Zr2Au2C (R-3m)

This crystal was derived from Ti2Au2C (R-3m) by replacing Ti by Zr.

Structure relaxed by r2SCAN in a DFT program. Relaxed separately: the hybrid HSE06, PBEsol and the machine-learned potential MACE-MPA-0.

Computing times, on virtual CPUs of a shared AMD EPYC server
Method | k-points | One run
r2SCAN | 14×14×14 | 2 min on 1 CPU
PBEsol | 14×14×14 | 72 s on 1 CPU
HSE06 | 11×11×11 | 48 s on 12 CPUs
MACE-MPA-0 | n/a | under 1 s on 1 CPU
One run is the wall time to compute the 5-atom cell from scratch, at fixed geometry with those k-points, plus any analysis of its bands, orbitals and charges, which differs between methods.

The formation energy's elemental references include diamond-cubic C. HSE06 tends to make a metal's bands too wide and its moments too large, so a GGA is often nearer to measurement. The density of states is a broadened average over interpolated bands, and can be 20% or more from the value at the Fermi level itself.

The crystal is trigonal (R-3m). Its primitive cell in extended XYZ format, in Å:
5
Lattice="3.3536 0 0 -1.6768 -2.9043 0 0 1.9362 -8.9694" pbc="T T T"
C 0 0 0
Zr 1.677 0.968 -7.714
Zr 0 -1.936 -1.255
Au 1.677 -0.968 -5.544
Au 0 0 -3.425

At 0 K, PBEsol finds no imaginary vibration at the zone centre.

Property | r2SCAN | HSE06 | PBEsol | MACE-MPA-0
Formation energy (eV/atom) | −0.690 | −0.642 | −0.617 | −0.598
Volume per atom (Å³) | 17.47 | 17.38 | 16.90 | 17.71
Bulk modulus (GPa) | 141 | 139 | 148 | 125
Density of states at E_F (states/eV per atom) | 0.40 | 0.36 | 0.47 | n/a
Shear modulus (GPa) | 60 | 63 | 56 | 48
Debye temperature from elasticity (K) | 297 | 305 | 287 | 268
Highest phonon at Γ (cm⁻¹) | n/a | 580 | 583 | 442

It has no band gap in r2SCAN, and the states at the Fermi level are mainly Zr d. It has none in HSE06 either.